Crystal record: MnPdPtNi (Pmmm)

This crystal was derived from MnCoPtNi (Pmmm; itself made from MnNi3 by substitution) by replacing Co by Pd.

PBE: plane-wave DFT (VASP), gave the structure
MACE-MPA-0: machine-learned potential, relaxed for itself

Computing times, on virtual CPUs of a shared server
Method | k-points | One run
PBE (VASP) | 10×10×10 | 2.7 min on 2 CPUs
MACE-MPA-0 | n/a | under 1 s on 1 CPU
One run is the wall time to compute the 4-atom cell from scratch, at fixed geometry with those k-points, plus any analysis of its bands, orbitals and charges, which differs between methods.

The density of states is a broadened average over interpolated bands, and can be 20% or more from the value at the Fermi level itself. The formation energy's elemental references include antiferromagnetic fcc Mn. The Fermi velocity is from interpolated bands, which at times puts it 10 to 20% too low. Bulk MnPdPtNi was computed with parallel spins. At its relaxed geometry under PBE, the lower of two antiparallel starts ends about 50 meV per magnetic atom higher, and no other order was tried.

{"space_group": "Pmmm (No. 47)", "abc_angstrom": [3.711, 3.854, 3.886], "angles": [90, 90, 90], "sites": [["Mn", "1a", 0, 0, 0], ["Pd", "1d", 0.5, 0, 0.5], ["Ni", "1g", 0, 0.5, 0.5], ["Pt", "1f", 0.5, 0.5, 0]]}

Property | PBE | MACE-MPA-0
Formation energy (eV/atom) | −0.243 | −0.258
Spin moment per atom (μB) | 1.20 | n/a
Volume per atom (Å³) | 13.89 | 14.04
Bulk modulus (GPa) | n/a | 172
Density of states at E_F (states/eV per atom) | 0.82 | n/a
Mean Fermi velocity (10⁵ m/s) | 3.5 | n/a

It has no band gap in PBE.

At 0 K, MACE-MPA-0 finds no imaginary vibration in a supercell of 32 atoms.